Relaxed structures: YGaH6

In YGaH6, every Ga atom was replaced by Co or Ir. Each began in the structure of YGaH6, and the atoms and the lattice relaxed within its symmetry.

YGaH6 (R-3m), relaxed in vdW-DF2 (VASP):
{"group": "R-3m", "cell": {"a": 4.392, "c": 13.354}, "sites": [["Ga", "3b", 0, 0, 0.5], ["H", "18h", 0.0185, 0.5092, 0.9166], ["Y", "3a", 0, 0, 0]]}

YGaH6 (R-3m), relaxed in revTPSS (VASP):
{"group": "R-3m", "cell": {"a": 4.282, "c": 12.815}, "sites": [["Ga", "3b", 0, 0, 0.5], ["H", "18h", 0.0256, 0.5128, 0.9179], ["Y", "3a", 0, 0, 0]]}

YGaH6 (R-3m), relaxed in LDA (SIESTA):
{"group": "R-3m", "cell": {"a": 4.176, "c": 12.643}, "sites": [["Ga", "3b", 0, 0, 0.5], ["H", "18h", 0.0371, 0.5186, 0.9206], ["Y", "3a", 0, 0, 0]]}

YCoH6 (R-3m), relaxed in rVV10 (our DFT code):
{"group": "R-3m", "cell": {"a": 4.316, "c": 11.209}, "sites": [["Co", "3b", 0, 0, 0.5], ["H", "18h", 0.0055, 0.5028, 0.909], ["Y", "3a", 0, 0, 0]]}

YCoH6 (R-3m), relaxed in vdW-DF2 (VASP):
{"group": "R-3m", "cell": {"a": 4.361, "c": 11.606}, "sites": [["Co", "3b", 0, 0, 0.5], ["H", "18h", 0.0002, 0.5001, 0.9094], ["Y", "3a", 0, 0, 0]]}

YCoH6 (R-3m), relaxed in HSE06 (our DFT code):
{"group": "R-3m", "cell": {"a": 4.278, "c": 11.07}, "sites": [["Co", "3b", 0, 0, 0.5], ["H", "18h", 0.0052, 0.5026, 0.9084], ["Y", "3a", 0, 0, 0]]}

YIrH6 (R-3m), relaxed in rVV10 (our DFT code):
{"group": "R-3m", "cell": {"a": 4.466, "c": 11.879}, "sites": [["H", "18h", 0.0225, 0.5113, 0.9127], ["Ir", "3b", 0, 0, 0.5], ["Y", "3a", 0, 0, 0]]}

YIrH6 (R-3m), relaxed in vdW-DF2 (VASP):
{"group": "R-3m", "cell": {"a": 4.518, "c": 12.237}, "sites": [["H", "18h", 0.0156, 0.5078, 0.9132], ["Ir", "3b", 0, 0, 0.5], ["Y", "3a", 0, 0, 0]]}

YIrH6 (R-3m), relaxed in revTPSS (VASP):
{"group": "R-3m", "cell": {"a": 4.425, "c": 11.651}, "sites": [["H", "18h", 0.0285, 0.5143, 0.9127], ["Ir", "3b", 0, 0, 0.5], ["Y", "3a", 0, 0, 0]]}

YIrH6 (R-3m), relaxed in HSE06 (our DFT code):
{"group": "R-3m", "cell": {"a": 4.441, "c": 11.638}, "sites": [["H", "18h", 0.0226, 0.5113, 0.9117], ["Ir", "3b", 0, 0, 0.5], ["Y", "3a", 0, 0, 0]]}

YIrH6 (R-3m), relaxed in LDA (SIESTA):
{"group": "R-3m", "cell": {"a": 4.372, "c": 11.341}, "sites": [["H", "18h", 0.0336, 0.5168, 0.9121], ["Ir", "3b", 0, 0, 0.5], ["Y", "3a", 0, 0, 0]]}
